Relaxed structures: Ga2Al3P2As3

The amount of Si in Ga2Al3P2As3 was varied, by putting it in place of one Al atom (site 3 of 3) in cells of 30 and 20 atoms. In each cell the atoms and the lattice relaxed.

Ga2Al3P2As3 (Cm), relaxed in revTPSS (VASP):
{"group": "Cm", "cell": {"a": 13.117, "b": 3.96, "c": 9.688, "beta": 119.53}, "sites": [["Al", "2a", 0.1998, 0, 0.7909], ["Al", "2a", 0.2961, 0.5, 0.1979], ["Al", "2a", 0.3957, 0, 0.6011], ["As", "2a", 0.0004, 0, 0.7534], ["As", "2a", 0.3002, 0.5, 0.9473], ["As", "2a", 0.4001, 0, 0.3507], ["Ga", "2a", 0.0055, 0, 0.0102], ["Ga", "2a", 0.1029, 0.5, 0.3998], ["P", "2a", 0.1014, 0.5, 0.1539], ["P", "2a", 0.1981, 0, 0.5449]]}

Ga2Al3P2As3 (Cm), relaxed in PBE (CP2K):
{"group": "Cm", "cell": {"a": 13.254, "b": 4.002, "c": 9.793, "beta": 119.51}, "sites": [["Al", "2a", 0.1998, 0, 0.791], ["Al", "2a", 0.2958, 0.5, 0.1982], ["Al", "2a", 0.3953, 0, 0.6007], ["As", "2a", 0.0001, 0, 0.7518], ["As", "2a", 0.2995, 0.5, 0.9474], ["As", "2a", 0.3994, 0, 0.3503], ["Ga", "2a", 0.0058, 0, 0.01], ["Ga", "2a", 0.1036, 0.5, 0.4001], ["P", "2a", 0.102, 0.5, 0.1541], ["P", "2a", 0.1989, 0, 0.5464]]}

Si substituting for Al (site 3 of 3) in Ga2Al3P2As3 (Cm), 11.1% Si, relaxed in PBEsol (VASP):
30
Lattice="-6.5369 -5.9146 0.0097 -6.5369 5.9146 0.0097 4.7665 0 -8.3851" pbc="T T T"
As 0.622 -1.976 -7.945
As -5.96 0 -7.938
As 0.622 1.976 -7.945
Al -5.381 -1.952 -6.613
Al 1.137 0 -6.63
Al -5.381 1.952 -6.613
As -2.923 -1.931 -6.281
As 3.566 0 -6.321
As -2.923 1.931 -6.281
Al -2.302 -3.954 -5.014
Si -2.3 0 -5.03
Al -2.302 3.954 -5.014
P -6.529 -1.971 -4.553
P -0.069 0 -4.566
P -6.529 1.971 -4.553
Ga -5.976 0 -3.364
Ga -6.019 -3.929 -3.326
Ga -6.019 3.929 -3.326
As -3.525 0 -2.976
As -3.591 -3.967 -2.944
As -3.591 3.967 -2.944
Al -2.914 -2.003 -1.677
Al -2.914 2.003 -1.677
Al -9.443 0 -1.639
P -7.135 -3.928 -1.255
P -7.099 0 -1.288
P -7.135 3.928 -1.255
Ga -6.528 -1.954 -0.08
Ga -0.044 0 -0.091
Ga -6.528 1.954 -0.08

Si substituting for Al (site 3 of 3) in Ga2Al3P2As3 (Cm), 11.1% Si, relaxed in PBE (CP2K):
30
Lattice="-6.6178 -6.0038 -0.0209 -6.6178 6.0038 -0.0209 4.7861 0 -8.4936" pbc="T T T"
As 0.592 -2.006 -8.059
As -6.05 0 -8.077
As 0.592 2.006 -8.059
Al -5.479 -1.985 -6.744
Al 1.12 0 -6.735
Al -5.479 1.985 -6.744
As -3.002 -1.976 -6.38
As 3.576 0 -6.382
As -3.002 1.976 -6.38
Al -2.355 -4.013 -5.098
Si -2.357 0 -5.122
Al -2.355 4.013 -5.098
P -6.64 -1.999 -4.671
P -0.098 0 -4.651
P -6.64 1.999 -4.671
Ga -6.066 0 -3.456
Ga -6.099 -3.989 -3.424
Ga -6.099 3.989 -3.424
As -3.629 -4.019 -2.988
As -3.57 0 -3.019
As -3.629 4.019 -2.988
Al -2.949 -2.028 -1.707
Al -9.57 0 -1.71
Al -2.949 2.028 -1.707
P -7.235 -3.992 -1.318
P -7.21 0 -1.344
P -7.235 3.992 -1.318
Ga -6.622 -1.986 -0.124
Ga -0.036 0 -0.1
Ga -6.622 1.986 -0.124

Si substituting for Al (site 3 of 3) in Ga2Al3P2As3 (Cm), 16.7% Si, relaxed in PBEsol (VASP):
20
Lattice="-6.4958 2.0022 0.0253 -0.0122 7.9685 0.0103 -1.7385 -2.0003 -8.3429" pbc="T T T"
As -5.882 -0.016 -7.896
As -5.841 4.002 -7.875
Al -5.361 1.98 -6.597
Al -5.34 5.989 -6.553
As -2.91 1.972 -6.243
As -2.894 5.99 -6.236
Si -2.29 0.001 -5.037
Al -2.291 3.975 -4.973
P -6.55 2.001 -4.527
P -6.486 5.977 -4.495
Ga -5.987 3.993 -3.31
Ga -5.982 7.967 -3.319
As -3.516 7.981 -2.963
As -3.567 3.977 -2.906
Al -2.89 2 -1.657
Al -2.894 5.972 -1.668
P -0.576 1.994 -1.254
P -0.572 5.972 -1.246
Ga -0.025 0.007 -0.1
Ga -6.49 5.975 -0.06

Si substituting for Al (site 3 of 3) in Ga2Al3P2As3 (Cm), 16.7% Si, relaxed in revTPSS (VASP):
20
Lattice="-6.5025 2.0068 0.0265 -0.0122 7.9867 0.0089 -1.7383 -2.0034 -8.3494" pbc="T T T"
As -5.882 -0.018 -7.901
As -5.842 4.011 -7.881
Al -5.365 1.983 -6.607
Al -5.34 6.002 -6.561
As -2.914 1.975 -6.241
As -2.894 6.004 -6.236
Si -2.292 0 -5.041
Al -2.295 3.983 -4.976
P -6.558 2.011 -4.537
P -6.493 5.992 -4.505
Ga -5.989 4.009 -3.31
Ga -5.99 7.988 -3.328
As -3.518 7.998 -2.968
As -3.566 3.985 -2.904
Al -2.894 2.001 -1.66
Al -2.9 5.985 -1.671
P -0.579 2.002 -1.253
P -0.576 5.988 -1.249
Ga -0.023 0.01 -0.097
Ga -6.497 5.993 -0.052

Si substituting for Al (site 3 of 3) in Ga2Al3P2As3 (Cm), 16.7% Si, relaxed in PBE (CP2K):
20
Lattice="-6.5971 2.0155 0.0032 0.0106 8.0962 -0.0134 -1.794 -2.0126 -8.4487" pbc="T T T"
As -5.978 -0.013 -8.008
As -5.95 4.071 -8.003
Al -5.46 2.021 -6.707
Al -5.427 6.087 -6.67
As -2.985 2.035 -6.318
As -2.957 6.083 -6.327
Si -2.351 0.015 -5.109
Al -2.321 4.059 -5.048
P -6.682 2.025 -4.627
P -6.593 6.065 -4.603
Ga -6.066 4.041 -3.391
Ga -6.069 8.096 -3.413
As -3.601 4.043 -2.951
As -3.553 8.109 -3.016
Al -2.923 2.037 -1.694
Al -2.921 6.067 -1.71
P -0.593 2.012 -1.287
P -0.583 6.069 -1.285
Ga -6.603 2.016 -0.096
Ga -6.592 6.044 -0.097
